Relaxed structures: Li2PdAl

One point defect at a time was put into Li2PdAl: Pd-on-Al antisite; Pd vacancy; Li-on-Pd antisite. The perfect cell has 32 atoms. Its lattice was held, and the atoms relaxed.

A neutral Pd-on-Al antisite in Li2PdAl (F-43m), 32-atom cell, relaxed in PBE (VASP):
{"group": "F-43m", "cell": {"a": 12.202}, "sites": [["Al", "4b", 0, 0, 0.5], ["Al", "24g", 0.0009, 0.25, 0.25], ["Li", "4c", 0.25, 0.25, 0.25], ["Li", "4d", 0.25, 0.25, 0.75], ["Li", "16e", 0.1205, 0.1205, 0.1205], ["Li", "16e", 0.1252, 0.1252, 0.6252], ["Li", "24f", 0, 0, 0.2461], ["Pd", "4a", 0, 0, 0], ["Pd", "16e", 0.1245, 0.1245, 0.3755], ["Pd", "16e", 0.1306, 0.1306, 0.8694]]}

A neutral Pd vacancy in Li2PdAl (F-43m), 32-atom cell, relaxed in PBE (VASP):
{"group": "F-43m", "cell": {"a": 12.202}, "sites": [["Al", "16e", 0.1248, 0.1248, 0.6248], ["Al", "16e", 0.1302, 0.1302, 0.1302], ["Li", "4c", 0.25, 0.25, 0.25], ["Li", "4d", 0.25, 0.25, 0.75], ["Li", "16e", 0.1161, 0.1161, 0.8839], ["Li", "16e", 0.1259, 0.1259, 0.3741], ["Li", "24f", 0, 0, 0.2556], ["Pd", "4b", 0, 0, 0.5], ["Pd", "24g", 0.0022, 0.25, 0.75]]}

A neutral Li-on-Pd antisite in Li2PdAl (F-43m), 32-atom cell, relaxed in PBE (VASP):
{"group": "F-43m", "cell": {"a": 12.202}, "sites": [["Al", "16e", 0.1247, 0.1247, 0.6247], ["Al", "16e", 0.1306, 0.1306, 0.1306], ["Li", "4a", 0, 0, 0], ["Li", "4c", 0.25, 0.25, 0.25], ["Li", "4d", 0.25, 0.25, 0.75], ["Li", "16e", 0.125, 0.125, 0.875], ["Li", "16e", 0.1258, 0.1258, 0.3742], ["Li", "24f", 0, 0, 0.2514], ["Pd", "4b", 0, 0, 0.5], ["Pd", "24g", 0.0013, 0.25, 0.75]]}
